Orthorhombic Mg4HfTiO8 from first principles

The starting structure is that of Mg2TiO4 (P4_122), with half of the Ti replaced by Hf in one ordered arrangement.

How was it computed?
VASP relaxed the cell in r2SCAN, with PBE PAW potentials (O, Mg, Ti_sv, Hf_pv), a 520 eV cutoff, Gaussian smearing of 0.02 eV. That geometry also served for the hybrid HSE06 (VASP). A copy was also relaxed with PBEsol (VASP) and the machine-learned potential SevenNet-0.

Computing times, on virtual CPUs of a shared Intel Xeon server
Method | k-points | One run
r2SCAN (VASP) | 4×4×3 | 4 min on 6 CPUs
PBEsol (VASP) | 4×4×3 | 2.9 min on 4 CPUs
TPSS (VASP) | 4×4×3 | 7.8 min on 4 CPUs
HSE06 (VASP) | 2×2×2 | 4.3 min on 16 CPUs
SevenNet-0 | n/a | 1.2 s on 1 CPU
One run is the wall time to compute the 28-atom cell from scratch, at fixed geometry with those k-points, plus any analysis of its bands, orbitals and charges, which differs between methods.

What does the calculation predict?
Property | r2SCAN | HSE06 | PBEsol | SevenNet-0
Band gap (eV) | 4.08 | 5.35 | 3.60 | n/a
Formation energy (eV/atom) | −3.293 | n/a | −3.068 | −3.000
Volume per atom (Å³) | 11.14 | n/a | 11.16 | 11.52
Bulk modulus (GPa) | n/a | n/a | n/a | 139

In r2SCAN the gap is nearly direct; the valence edge is mainly O p; the conduction edge is mainly Ti d.

What is known of its stability?
At 0 K, SevenNet-0 finds no imaginary vibration at the zone centre.

Where are the atoms?
Orthorhombic, P2221 (No. 17), with a = 6.042 Å, b = 6.072 Å, c = 8.500 Å
O 4e (0.019, 0.251, 0.505), 4e (0.262, 0.524, 0.257), 4e (0.264, 0.020, 0.745), 4e (0.485, 0.251, 0.518)
Mg 2c (0, 0.237, 3/4), 2a (0.757, 0, 0), 4e (0.252, 0.252, 0.123)
Ti 2d (1/2, 0.225, 3/4)
Hf 2b (0.760, 1/2, 0)

Hf has 6 O at 2.02 to 2.12 Å; Ti has 6 O at 1.89 to 2.10 Å.